Relaxed structures: InAl5P2As4

In InAl5P2As4, one In atom in 4 was replaced by Cd or Pb. All runs used one cell of 48 atoms, in which the atoms and the lattice relaxed.

InAl5P2As4 (Pm), relaxed in r2SCAN:
{"group": "Pm", "cell": {"a": 6.954, "b": 4.011, "c": 9.851, "beta": 90.02}, "sites": [["Al", "1a", 0.3251, 0, 0.3296], ["Al", "1a", 0.9965, 0, 0.004], ["Al", "1b", 0.1663, 0.5, 0.6685], ["Al", "1b", 0.5038, 0.5, 0.0025], ["Al", "1b", 0.8412, 0.5, 0.3243], ["As", "1a", 0.3183, 0, 0.5791], ["As", "1b", 0.1664, 0.5, 0.9185], ["As", "1b", 0.4996, 0.5, 0.2516], ["As", "1b", 0.8487, 0.5, 0.5718], ["In", "1a", 0.6665, 0, 0.6724], ["P", "1a", 0.0004, 0, 0.2461], ["P", "1a", 0.6672, 0, 0.9316]]}

InAl5P2As4 (Pm), relaxed in PBEsol:
{"group": "Pm", "cell": {"a": 6.941, "b": 4.007, "c": 9.835, "beta": 90.0}, "sites": [["Al", "1a", 0.0039, 0, 0.0041], ["Al", "1a", 0.6752, 0, 0.3294], ["Al", "1b", 0.1586, 0.5, 0.324], ["Al", "1b", 0.4958, 0.5, 0.0021], ["Al", "1b", 0.8335, 0.5, 0.669], ["As", "1a", 0.6814, 0, 0.5791], ["As", "1b", 0.1515, 0.5, 0.572], ["As", "1b", 0.5003, 0.5, 0.2514], ["As", "1b", 0.8336, 0.5, 0.919], ["In", "1a", 0.3334, 0, 0.6725], ["P", "1a", 0.3328, 0, 0.9312], ["P", "1a", 0, 0, 0.2462]]}

InAl5P2As4 (Pm), relaxed in HSE06:
{"group": "Pm", "cell": {"a": 6.955, "b": 4.012, "c": 9.852, "beta": 90.03}, "sites": [["Al", "1a", 0.3249, 0, 0.3295], ["Al", "1a", 0.9962, 0, 0.0042], ["Al", "1b", 0.1662, 0.5, 0.6685], ["Al", "1b", 0.5041, 0.5, 0.0023], ["Al", "1b", 0.8414, 0.5, 0.3242], ["As", "1a", 0.3187, 0, 0.5792], ["As", "1b", 0.1664, 0.5, 0.9187], ["As", "1b", 0.4997, 0.5, 0.2514], ["As", "1b", 0.8484, 0.5, 0.572], ["In", "1a", 0.6666, 0, 0.6725], ["P", "1a", 0.0002, 0, 0.2461], ["P", "1a", 0.6673, 0, 0.9314]]}

InAl5P2As4 (Pm), relaxed in HISS:
{"group": "Pm", "cell": {"a": 6.926, "b": 3.996, "c": 9.808, "beta": 90.03}, "sites": [["Al", "1a", 0.3251, 0, 0.3295], ["Al", "1a", 0.9962, 0, 0.0041], ["Al", "1b", 0.1663, 0.5, 0.6685], ["Al", "1b", 0.5042, 0.5, 0.0021], ["Al", "1b", 0.8412, 0.5, 0.3247], ["As", "1a", 0.319, 0, 0.5793], ["As", "1b", 0.1664, 0.5, 0.9188], ["As", "1b", 0.4998, 0.5, 0.2513], ["As", "1b", 0.8479, 0.5, 0.5726], ["In", "1a", 0.6665, 0, 0.6722], ["P", "1a", 0.0001, 0, 0.2463], ["P", "1a", 0.6673, 0, 0.9306]]}

Cd substituting for In in InAl5P2As4 (Pm), 1 in 4, spin-polarized, relaxed in r2SCAN:
48
Lattice="-6.9605 7.9649 0.0101 -6.9605 -7.9649 0.0101 -6.9748 0 9.906" pbc="T T T"
P -11.608 0 0.64
P -4.647 -3.993 0.688
P -4.65 0 0.689
P -4.647 3.993 0.688
As -8.12 -5.98 0.824
As -8.128 -1.991 0.822
As -8.128 1.991 0.822
As -8.12 5.98 0.824
Cd -11.549 0 3.147
In -11.595 -3.921 3.249
In -4.642 0 3.24
In -11.595 3.921 3.249
Al -8.119 -5.976 3.288
Al -8.123 -1.969 3.286
Al -8.123 1.969 3.286
Al -8.119 5.976 3.288
As -9.178 -3.97 4.186
As -5.91 -2.02 4.248
As -16.153 0 4.2
As -9.19 0 4.199
As -5.91 2.02 4.248
As -9.178 3.97 4.186
As -12.889 -1.933 4.287
As -12.889 1.933 4.287
Al -9.231 -3.972 6.648
Al -9.23 0 6.637
Al -9.231 3.972 6.648
Al -12.823 -5.973 6.71
Al -12.831 -1.992 6.721
Al -16.194 0 6.663
Al -12.831 1.992 6.721
Al -12.823 5.973 6.71
As -10.445 -5.964 7.412
As -10.454 -1.987 7.435
As -10.454 1.987 7.435
As -10.445 5.964 7.412
P -13.939 -3.988 7.496
P -13.942 0 7.5
P -6.981 0 7.467
P -13.939 3.988 7.496
Al -13.913 -3.984 9.884
Al -17.446 -1.975 9.877
Al -10.478 -1.996 9.893
Al -20.853 0 9.872
Al -13.916 0 9.883
Al -17.446 1.975 9.877
Al -10.478 1.996 9.893
Al -13.913 3.984 9.884

Cd substituting for In in InAl5P2As4 (Pm), 1 in 4, spin-polarized, relaxed in PBEsol:
48
Lattice="-6.9443 7.9534 0.0088 -6.9443 -7.9534 0.0088 -6.9567 0 9.8909" pbc="T T T"
P -11.581 0 0.646
P -4.636 -3.987 0.693
P -4.639 0 0.694
P -4.636 3.987 0.693
As -8.101 -5.972 0.818
As -8.111 -1.988 0.814
As -8.111 1.988 0.814
As -8.101 5.972 0.818
Cd -11.525 0 3.133
In -11.571 -3.914 3.244
In -4.63 0 3.234
In -11.571 3.914 3.244
Al -8.096 -5.965 3.277
Al -8.108 -1.963 3.273
Al -8.108 1.963 3.273
Al -8.096 5.965 3.277
As -9.158 -3.964 4.178
As -5.896 -2.016 4.239
As -16.113 0 4.192
As -9.184 0 4.191
As -5.896 2.016 4.239
As -9.158 3.964 4.178
As -12.847 -1.918 4.273
As -12.847 1.918 4.273
Al -9.205 -3.965 6.639
Al -9.207 0 6.63
Al -9.205 3.965 6.639
Al -12.793 -5.965 6.7
Al -12.801 -1.99 6.707
Al -16.151 0 6.653
Al -12.801 1.99 6.707
Al -12.793 5.965 6.7
As -10.42 -5.954 7.4
As -10.43 -1.984 7.426
As -10.43 1.984 7.426
As -10.42 5.954 7.4
P -13.903 -3.982 7.483
P -13.905 0 7.486
P -6.962 0 7.455
P -13.903 3.982 7.483
Al -13.876 -3.979 9.867
Al -17.407 -1.974 9.862
Al -10.455 -1.993 9.882
Al -20.801 0 9.854
Al -13.879 0 9.865
Al -17.407 1.974 9.862
Al -10.455 1.993 9.882
Al -13.876 3.979 9.867

Pb substituting for In in InAl5P2As4 (Pm), 1 in 4, relaxed in r2SCAN:
48
Lattice="-6.9679 8.0253 -0.0048 -6.9679 -8.0253 -0.0048 -6.9611 0 9.9017" pbc="T T T"
P -11.634 0 0.464
P -4.658 -4.021 0.676
P -4.657 0 0.679
P -4.658 4.021 0.676
As -8.136 -6.025 0.813
As -8.141 -2.003 0.805
As -8.141 2.003 0.805
As -8.136 6.025 0.813
In -11.6 -3.999 3.232
Pb -11.571 0 3.2
In -4.642 0 3.24
In -11.6 3.999 3.232
Al -8.145 -6.019 3.283
Al -8.093 -2.015 3.276
Al -8.093 2.015 3.276
Al -8.145 6.019 3.283
As -9.18 -3.997 4.159
As -5.89 -2.017 4.237
As -16.158 0 4.165
As -9.049 0 4.244
As -5.89 2.017 4.237
As -9.18 3.997 4.159
As -12.934 -2.064 4.293
As -12.934 2.064 4.293
Al -9.219 -3.999 6.623
Al -16.195 0 6.628
Al -9.219 3.999 6.623
Al -12.821 -6.018 6.683
Al -12.834 -2.014 6.724
Al -9.225 0 6.671
Al -12.834 2.014 6.724
Al -12.821 6.018 6.683
As -10.433 -6.003 7.377
As -10.448 -2.008 7.421
As -10.448 2.008 7.421
As -10.433 6.003 7.377
P -13.938 -4.027 7.48
P -13.94 0 7.474
P -6.965 0 7.456
P -13.938 4.027 7.48
Al -17.44 -2.019 9.822
Al -6.958 0 9.83
Al -17.44 2.019 9.822
Al -13.916 -4.019 9.869
Al -10.479 -2.01 9.883
Al -13.911 0 9.862
Al -10.479 2.01 9.883
Al -13.916 4.019 9.869

Pb substituting for In in InAl5P2As4 (Pm), 1 in 4, relaxed in PBEsol:
48
Lattice="-6.9542 8.014 -0.0071 -6.9542 -8.014 -0.0071 -6.9442 0 9.8804" pbc="T T T"
P -11.613 0 0.48
P -4.65 -4.014 0.678
P -4.648 0 0.68
P -4.65 4.014 0.678
As -8.122 -6.016 0.802
As -8.126 -2 0.794
As -8.126 2 0.794
As -8.122 6.016 0.802
In -11.574 -3.996 3.22
Pb -11.543 0 3.194
In -4.633 0 3.23
In -11.574 3.996 3.22
Al -8.131 -6.014 3.265
Al -8.078 -2.014 3.258
Al -8.078 2.014 3.258
Al -8.131 6.014 3.265
As -9.16 -3.994 4.147
As -9.16 3.994 4.147
As -5.877 -2.014 4.227
As -16.128 0 4.154
As -9.03 0 4.233
As -5.877 2.014 4.227
As -12.904 -2.06 4.275
As -12.904 2.06 4.275
Al -9.194 -3.995 6.609
Al -16.158 0 6.615
Al -9.194 3.995 6.609
Al -12.795 -6.01 6.67
Al -12.806 -2.01 6.708
Al -9.203 0 6.662
Al -12.806 2.01 6.708
Al -12.795 6.01 6.67
As -10.412 -5.995 7.362
As -10.425 -2.008 7.404
P -6.946 0 7.44
As -10.425 2.008 7.404
As -10.412 5.995 7.362
P -13.905 -4.02 7.46
P -13.907 0 7.452
P -13.905 4.02 7.46
Al -13.883 -4.013 9.844
Al -17.407 -2.019 9.804
Al -13.877 0 9.836
Al -6.943 0 9.81
Al -17.407 2.019 9.804
Al -13.883 4.013 9.844
Al -10.46 -2.007 9.863
Al -10.46 2.007 9.863

Pb substituting for In in InAl5P2As4 (Pm), 1 in 4, relaxed in HSE06:
48
Lattice="-6.9685 8.0256 -0.0056 -6.9685 -8.0256 -0.0056 -6.9605 0 9.9021" pbc="T T T"
P -11.637 0 0.473
P -4.659 -4.021 0.679
P -4.657 0 0.681
P -4.659 4.021 0.679
As -8.136 -6.026 0.809
As -8.142 -2.003 0.801
As -8.142 2.003 0.801
As -8.136 6.026 0.809
In -11.602 -3.999 3.231
Pb -11.569 0 3.2
In -4.644 0 3.239
In -11.602 3.999 3.231
Al -8.145 -6.021 3.28
Al -8.093 -2.014 3.274
Al -8.093 2.014 3.274
Al -8.145 6.021 3.28
As -9.182 -3.998 4.157
As -5.888 -2.018 4.236
As -16.162 0 4.164
As -9.055 0 4.244
As -5.888 2.018 4.236
As -9.182 3.998 4.157
As -12.93 -2.058 4.288
As -12.93 2.058 4.288
Al -9.216 -3.999 6.624
Al -16.194 0 6.629
Al -9.216 3.999 6.624
Al -12.823 -6.019 6.684
Al -12.835 -2.013 6.723
Al -9.222 0 6.674
Al -12.835 2.013 6.723
Al -12.823 6.019 6.684
As -10.434 -6.003 7.378
As -10.448 -2.009 7.422
As -10.448 2.009 7.422
As -10.434 6.003 7.378
P -13.937 -4.026 7.479
P -13.939 0 7.472
P -6.963 0 7.456
P -13.937 4.026 7.479
Al -17.443 -2.019 9.823
Al -6.955 0 9.828
Al -17.443 2.019 9.823
Al -13.914 -4.019 9.867
Al -10.481 -2.01 9.884
Al -13.909 0 9.859
Al -10.481 2.01 9.884
Al -13.914 4.019 9.867
